Relaxed structures: PtInGa

Films of PtInGa with (110) faces were cut to different thicknesses. Each has the bulk's composition, and bare surfaces. The in-plane lattice was held at the bulk's, and all atoms relaxed.

The (110) surface of PtInGa (F-43m), 4.4 Å film, relaxed in PBEsol (VASP):
6
Lattice="6.1698 0 0 0 4.3627 0 0 0 15.1787" pbc="T T F"
In 4.573 0 6.157
Pt 2.969 2.181 6.738
Ga 1.712 0 6.8
Pt 6.054 0 8.441
Ga 4.797 2.181 8.379
In 1.488 2.181 9.022

The (110) surface of PtInGa (F-43m), 6.5 Å film, relaxed in PBEsol (VASP):
9
Lattice="6.1698 0 0 0 4.3627 0 0 0 17.3573" pbc="T T F"
In 4.697 0 6.283
Pt 3.073 2.181 6.618
Ga 1.675 0 6.651
Pt 6.025 0 8.679
In 1.398 2.181 8.679
Ga 4.538 2.181 8.679
Ga 1.675 0 10.707
Pt 3.073 2.181 10.739
In 4.697 0 11.075

The (110) surface of PtInGa (F-43m), 8.7 Å film, relaxed in PBEsol (VASP):
12
Lattice="6.1698 0 0 0 4.3627 0 0 0 19.536" pbc="T T F"
In 4.651 0 6.272
Pt 3.073 2.181 6.649
Ga 1.738 0 6.749
Pt 6.084 0 8.559
Ga 4.582 2.181 8.663
In 1.466 2.181 8.792
In 4.551 0 10.744
Ga 1.498 0 10.873
Pt 2.999 2.181 10.977
Ga 4.822 2.181 12.787
Pt 6.158 0 12.887
In 1.566 2.181 13.264

The (110) surface of PtInGa (F-43m), 10.9 Å film, relaxed in PBEsol (VASP):
15
Lattice="6.1698 0 0 0 4.3627 0 0 0 21.7147" pbc="T T F"
In 4.693 0 6.311
Pt 3.096 2.181 6.611
Ga 1.718 0 6.687
Pt 6.096 0 8.636
In 1.467 2.181 8.721
Ga 4.58 2.181 8.677
Ga 1.488 0 10.857
In 4.604 0 10.857
Pt 3.051 2.181 10.857
In 1.467 2.181 12.993
Ga 4.58 2.181 13.038
Pt 6.096 0 13.078
Ga 1.718 0 15.028
Pt 3.096 2.181 15.104
In 4.693 0 15.403
